Relaxed structures: Ge2SeTe

In Ge2SeTe, every Ge atom was replaced by Sn or Pb. Each began in the structure of Ge2SeTe, and the atoms and the lattice relaxed within its symmetry.

Sn2SeTe (P21/m), relaxed in r2SCAN+rVV10 (VASP):
{"group": "P2_1/m", "cell": {"a": 9.321, "b": 4.282, "c": 12.832, "beta": 111.25}, "sites": [["Se", "2e", 0.4253, 0.25, 0.8494], ["Se", "2e", 0.4326, 0.25, 0.3542], ["Sn", "2e", 0.1509, 0.75, 0.8863], ["Sn", "2e", 0.257, 0.75, 0.3853], ["Sn", "2e", 0.2733, 0.25, 0.6213], ["Sn", "2e", 0.3713, 0.25, 0.1262], ["Te", "2e", 0.0663, 0.75, 0.6424], ["Te", "2e", 0.0806, 0.75, 0.1418]]}

Sn2SeTe (P21/m), relaxed in rev-vdW-DF2 (VASP):
{"group": "P2_1/m", "cell": {"a": 9.076, "b": 4.352, "c": 12.844, "beta": 110.61}, "sites": [["Se", "2e", 0.4199, 0.25, 0.8544], ["Se", "2e", 0.4389, 0.25, 0.3567], ["Sn", "2e", 0.1581, 0.75, 0.8838], ["Sn", "2e", 0.2496, 0.75, 0.3832], ["Sn", "2e", 0.28, 0.25, 0.6238], ["Sn", "2e", 0.3678, 0.25, 0.1265], ["Te", "2e", 0.0583, 0.75, 0.6381], ["Te", "2e", 0.0819, 0.75, 0.1382]]}

Pb2SeTe (P21/m), relaxed in r2SCAN+rVV10 (VASP):
{"group": "P2_1/m", "cell": {"a": 8.931, "b": 4.471, "c": 13.409, "beta": 109.27}, "sites": [["Pb", "2e", 0.0543, 0.75, 0.382], ["Pb", "2e", 0.2014, 0.25, 0.1249], ["Pb", "2e", 0.3227, 0.75, 0.8753], ["Pb", "2e", 0.4289, 0.25, 0.6328], ["Se", "2e", 0.1919, 0.75, 0.6298], ["Se", "2e", 0.4358, 0.75, 0.1206], ["Te", "2e", 0.0594, 0.25, 0.8709], ["Te", "2e", 0.3129, 0.25, 0.3793]]}

Pb2SeTe (P21/m), relaxed in rev-vdW-DF2 (VASP):
{"group": "P2_1/m", "cell": {"a": 8.957, "b": 4.483, "c": 13.448, "beta": 109.26}, "sites": [["Pb", "2e", 0.0546, 0.75, 0.3824], ["Pb", "2e", 0.2016, 0.25, 0.1248], ["Pb", "2e", 0.3222, 0.75, 0.8754], ["Pb", "2e", 0.4292, 0.25, 0.6331], ["Se", "2e", 0.1912, 0.75, 0.6298], ["Se", "2e", 0.4362, 0.75, 0.1206], ["Te", "2e", 0.0586, 0.25, 0.8708], ["Te", "2e", 0.3135, 0.25, 0.3794]]}

Sn2SeTe (P21/m), held on the lattice of Ge2SeTe, relaxed in r2SCAN+rVV10 (VASP):
{"group": "P2_1/m", "cell": {"a": 9.17, "b": 3.981, "c": 12.301, "beta": 111.73}, "sites": [["Se", "2e", 0.0831, 0.75, 0.6441], ["Se", "2e", 0.4331, 0.25, 0.8557], ["Sn", "2e", 0.1376, 0.75, 0.3956], ["Sn", "2e", 0.2455, 0.75, 0.8845], ["Sn", "2e", 0.2679, 0.25, 0.1071], ["Sn", "2e", 0.3393, 0.25, 0.6171], ["Te", "2e", 0.0587, 0.75, 0.1427], ["Te", "2e", 0.4214, 0.25, 0.3591]]}

Sn2SeTe (P21/m), held on the lattice of Ge2SeTe, relaxed in rev-vdW-DF2 (VASP):
{"group": "P2_1/m", "cell": {"a": 8.846, "b": 4.067, "c": 12.294, "beta": 111.03}, "sites": [["Se", "2e", 0.0805, 0.75, 0.6426], ["Se", "2e", 0.4354, 0.25, 0.8583], ["Sn", "2e", 0.1531, 0.75, 0.3915], ["Sn", "2e", 0.2304, 0.75, 0.8828], ["Sn", "2e", 0.2892, 0.25, 0.1103], ["Sn", "2e", 0.3244, 0.25, 0.6186], ["Te", "2e", 0.0597, 0.75, 0.1386], ["Te", "2e", 0.4237, 0.25, 0.3629]]}
